Relaxed structures: Nb2WVO8

Biaxial strain was applied to Nb2WVO8 in the (001) plane. Positive strain is tensile. Indices refer to the conventional cell of the ordered crystal (Cmm2). On the tetragonal axes of the simpler crystal in which V and W aren't told apart, (001) is of the type {001}. The atoms and the rest of the lattice relaxed, so that the only stress is the imposed one.

Nb2WVO8 (Cmm2), spin-polarized, relaxed in r2SCAN (VASP):
{"group": "Cmm2", "cell": {"a": 6.718, "b": 6.848, "c": 5.873}, "sites": [["Nb", "2a", 0, 0, 0.4986], ["Nb", "2b", 0, 0.5, 0.2227], ["O", "4d", 0.2023, 0, 0.2541], ["O", "4d", 0.2114, 0, 0.7452], ["O", "4e", 0, 0.2816, 0.9959], ["O", "4e", 0, 0.2958, 0.5109], ["V", "2a", 0, 0, 0.9926], ["W", "2b", 0, 0.5, 0.7738]]}

Nb2WVO8 (Cmm2), -1.5% biaxial strain in the (001) plane, spin-polarized, relaxed in r2SCAN (VASP):
{"group": "Cmm2", "cell": {"a": 6.617, "b": 6.745, "c": 5.957}, "sites": [["Nb", "2a", 0, 0, 0.498], ["Nb", "2b", 0, 0.5, 0.2211], ["O", "4d", 0.2015, 0, 0.2544], ["O", "4d", 0.2091, 0, 0.7452], ["O", "4e", 0, 0.2816, 0.996], ["O", "4e", 0, 0.2976, 0.5111], ["V", "2a", 0, 0, 0.9933], ["W", "2b", 0, 0.5, 0.7744]]}

Nb2WVO8 (Cmm2), -1.5% biaxial strain in the (001) plane, spin-polarized, relaxed in PBEsol (Quantum ESPRESSO):
{"group": "Cmm2", "cell": {"a": 6.631, "b": 6.721, "c": 5.868}, "sites": [["Nb", "2a", 0, 0, 0.501], ["Nb", "2b", 0, 0.5, 0.7752], ["O", "4d", 0.2004, 0, 0.7517], ["O", "4d", 0.2089, 0, 0.2523], ["O", "4e", 0, 0.2789, 0.0035], ["O", "4e", 0, 0.2984, 0.4878], ["V", "2a", 0, 0, 0.0087], ["W", "2b", 0, 0.5, 0.2246]]}

Nb2WVO8 (Cmm2), -4.5% biaxial strain in the (001) plane, other dimensions held, spin-polarized, relaxed in r2SCAN (VASP):
{"group": "Cmm2", "cell": {"a": 6.416, "b": 6.54, "c": 5.872}, "sites": [["Nb", "2a", 0, 0, 0.4974], ["Nb", "2b", 0, 0.5, 0.2246], ["O", "4d", 0.1996, 0, 0.2498], ["O", "4d", 0.2066, 0, 0.7459], ["O", "4e", 0, 0.2795, 0.9981], ["O", "4e", 0, 0.2998, 0.5105], ["V", "2a", 0, 0, 0.9925], ["W", "2b", 0, 0.5, 0.7771]]}

Nb2WVO8 (Cmm2), -4.5% biaxial strain in the (001) plane, other dimensions held, spin-polarized, relaxed in PBEsol (Quantum ESPRESSO) (doubtful):
{"group": "Cmm2", "cell": {"a": 6.429, "b": 6.516, "c": 5.78}, "sites": [["Nb", "2a", 0, 0, 0.5084], ["Nb", "2b", 0, 0.5, 0.7648], ["O", "4d", 0.198, 0, 0.7627], ["O", "4d", 0.2084, 0, 0.2576], ["O", "4e", 0, 0.2767, 0.9924], ["O", "4e", 0, 0.2998, 0.4825], ["V", "2a", 0, 0, 0.0207], ["W", "2b", 0, 0.5, 0.2158]]}
